Relaxed structures: Ge3Sn4C3

Hydrostatic pressure was applied to Ge3Sn4C3. The atoms and the lattice relaxed at each pressure.

Ge3Sn4C3 (R3m), at 2.5 GPa, relaxed in r2SCAN (VASP):
{"group": "R3m", "cell": {"a": 3.291, "c": 59.58}, "sites": [["C", "3a", 0, 0, 0.6531], ["C", "3a", 0, 0, 0.6769], ["C", "3a", 0, 0, 0.9134], ["Ge", "3a", 0, 0, 0.2568], ["Ge", "3a", 0, 0, 0.455], ["Ge", "3a", 0, 0, 0.879], ["Sn", "3a", 0, 0, 0.0296], ["Sn", "3a", 0, 0, 0.0822], ["Sn", "3a", 0, 0, 0.3023], ["Sn", "3a", 0, 0, 0.5017]]}

Ge3Sn4C3 (R3m), at 2.5 GPa, relaxed in PBEsol (VASP):
{"group": "R3m", "cell": {"a": 3.265, "c": 59.316}, "sites": [["C", "3a", 0, 0, 0.6534], ["C", "3a", 0, 0, 0.677], ["C", "3a", 0, 0, 0.913], ["Ge", "3a", 0, 0, 0.2564], ["Ge", "3a", 0, 0, 0.4554], ["Ge", "3a", 0, 0, 0.8783], ["Sn", "3a", 0, 0, 0.0302], ["Sn", "3a", 0, 0, 0.0823], ["Sn", "3a", 0, 0, 0.3019], ["Sn", "3a", 0, 0, 0.5021]]}

Ge3Sn4C3 (R3m), at 5 GPa, relaxed in r2SCAN (VASP):
{"group": "R3m", "cell": {"a": 3.262, "c": 58.989}, "sites": [["C", "3a", 0, 0, 0.6533], ["C", "3a", 0, 0, 0.6772], ["C", "3a", 0, 0, 0.9133], ["Ge", "3a", 0, 0, 0.2568], ["Ge", "3a", 0, 0, 0.455], ["Ge", "3a", 0, 0, 0.8786], ["Sn", "3a", 0, 0, 0.03], ["Sn", "3a", 0, 0, 0.082], ["Sn", "3a", 0, 0, 0.3022], ["Sn", "3a", 0, 0, 0.5016]]}

Ge3Sn4C3 (R3m), at 5 GPa, relaxed in PBEsol (VASP):
{"group": "R3m", "cell": {"a": 3.237, "c": 58.736}, "sites": [["C", "3a", 0, 0, 0.0872], ["C", "3a", 0, 0, 0.3227], ["C", "3a", 0, 0, 0.3465], ["Ge", "3a", 0, 0, 0.122], ["Ge", "3a", 0, 0, 0.5445], ["Ge", "3a", 0, 0, 0.7437], ["Sn", "3a", 0, 0, 0.4979], ["Sn", "3a", 0, 0, 0.6982], ["Sn", "3a", 0, 0, 0.9178], ["Sn", "3a", 0, 0, 0.9694]]}

Ge3Sn4C3 (R3m), at 10 GPa, relaxed in r2SCAN (VASP):
{"group": "R3m", "cell": {"a": 3.212, "c": 58.021}, "sites": [["C", "3a", 0, 0, 0.0871], ["C", "3a", 0, 0, 0.3223], ["C", "3a", 0, 0, 0.3466], ["Ge", "3a", 0, 0, 0.122], ["Ge", "3a", 0, 0, 0.5448], ["Ge", "3a", 0, 0, 0.7435], ["Sn", "3a", 0, 0, 0.4983], ["Sn", "3a", 0, 0, 0.698], ["Sn", "3a", 0, 0, 0.9181], ["Sn", "3a", 0, 0, 0.9693]]}

Ge3Sn4C3 (R3m), at 10 GPa, relaxed in PBEsol (VASP):
{"group": "R3m", "cell": {"a": 3.188, "c": 57.809}, "sites": [["C", "3a", 0, 0, 0.0876], ["C", "3a", 0, 0, 0.3223], ["C", "3a", 0, 0, 0.3464], ["Ge", "3a", 0, 0, 0.1226], ["Ge", "3a", 0, 0, 0.5444], ["Ge", "3a", 0, 0, 0.744], ["Sn", "3a", 0, 0, 0.4979], ["Sn", "3a", 0, 0, 0.6984], ["Sn", "3a", 0, 0, 0.9178], ["Sn", "3a", 0, 0, 0.9687]]}
